Computed properties of Sn2HgSe3 (C2/c)

The starting structure is a calculated one from the Alexandria database (agm005602392).

Method
We optimised the atoms and lattice with plane-wave PBEsol in VASP, keeping the symmetry. For comparison we relaxed it with the machine-learned potential PET-MAD-S 1.6.

Computing times, on virtual CPUs of a shared Intel Xeon server
Method | k-points | One run
PBEsol (VASP) | 4×4×1 | not given
r2SCAN (GPAW) | 4×4×1 | 50 min on 8 CPUs
MS1 (VASP) | 4×4×1 | not given
revM11 (VASP) | 2×2×1 | not given
HSE06 (VASP) | 2×2×1 | not given
PET-MAD-S 1.6 | n/a | under 1 s on 1 CPU
One run is the wall time to compute the 24-atom cell from scratch, at fixed geometry with those k-points, plus any analysis of its bands, orbitals and charges, which differs between methods. Semilocal runs correct the energies, forces and stresses of HSE06 (VASP) for a coarse k-mesh, and a single run's time leaves them out.

Structure
{"space_group": "C2/c (No. 15)", "abc_angstrom": [6.091, 13.994, 16.736], "angles": [90, 97.31, 90], "sites": [["Se", "4e", 0, 0.3486, 0.25], ["Se", "4e", 0, 0.0717, 0.25], ["Se", "8f", 0.2849, 0.1027, 0.5242], ["Se", "8f", 0.2847, 0.1915, 0.1044], ["Sn", "8f", 0.1525, 0.2186, 0.3712], ["Sn", "8f", 0.2523, 0.3838, 0.0465], ["Hg", "8f", 0.214, 0.0266, 0.6588]]}

Hg has 3 Se at 2.54 to 2.78 Å.

Stability
At 0 K, PET-MAD-S 1.6 finds almost no stiffness against one strain.

Properties
Property | PBEsol | PET-MAD-S 1.6
Formation energy (eV/atom) | −0.260 | −0.296